Crystal record: SrTaNO2 (P4mm)

SrTaNO2 was derived from BaTaNO2 (P4mm) by replacing Ba by Sr.

The geometry is from HSE06 (VASP, 520 eV cutoff) under symmetry constraints. Single-point runs followed with RPA@r2SCAN (VASP). Values from r2SCAN (VASP) follow a separate relaxation.

Computing times, on virtual CPUs of a shared Intel Xeon server
Method | k-points | One run
HSE06 (VASP) | 4×4×4 | 4.9 min on 6 CPUs
r2SCAN (VASP) | 6×6×6 | 51 s on 1 CPU
MS0 (VASP) | 6×6×6 | 68 s on 1 CPU
SCAN (VASP) | 6×6×6 | 91 s on 1 CPU
RPA@r2SCAN (VASP) | n/a | 30 min on 8 CPUs
One run is the wall time to compute the 5-atom cell from scratch, at fixed geometry with those k-points, plus any analysis of its bands, orbitals and charges, which differs between methods. Semilocal runs correct the energies, forces and stresses of HSE06 (VASP) for a coarse k-mesh, and a single run's time leaves them out. The RPA's time for a cell covers about twenty starts of its program, on the primitive cell and several k-meshes, which count as one run.

The RPA's numerical error is about 5 meV per atom in a crystal with a clear gap and 15 in one without, or at times three times that, so it doesn't resolve smaller differences. The HSE06 k-mesh is coarse, which can put its gap about 0.05 eV off.

The crystal is tetragonal (P4mm). Its primitive cell in fractional coordinates:
a, b, c = 3.969, 3.969, 4.276 Å; α, β, γ = 90°, 90°, 90°
N 0.5 0.5 0.0431
O 0.5 0 0.5447
O 0 0.5 0.5447
Sr 0 0 0.9702
Ta 0.5 0.5 0.4753

Property | Method and value
Band gap (eV) | HSE06 gives 2.64, r2SCAN gives 1.72
Formation energy (eV/atom) | HSE06 gives −2.485, r2SCAN gives −2.664, RPA@r2SCAN gives −2.573
Volume per atom (Å³) | HSE06 gives 13.47, r2SCAN gives 13.54
Harmonic-mean electron mass (m_e) | r2SCAN gives 0.510

In HSE06 the conduction edge is mainly Ta d. In VASP, PBEsol gives a band gap of 0.90 eV (while in Quantum ESPRESSO it gives 0.99 eV). Local-orbital LDA in the program SIESTA disagrees on the band gap, giving 0.64 eV. WC in the program GPAW disagrees on the band gap, giving 0.96 eV. The hybrid ωB97X in the program VASP has no result, as it relaxes the parent to another structure.

A sample of this composition has been made, with a cell that fits I4/mcm (Clarke et al., 2002).

At 0 K, PBEsol in the program Quantum ESPRESSO finds no imaginary vibration at the zone centre, though the machine-learned potential SevenNet-0+D3(BJ) finds it unstable, with imaginary vibration in a supercell of 40 atoms (down to 147i cm⁻¹).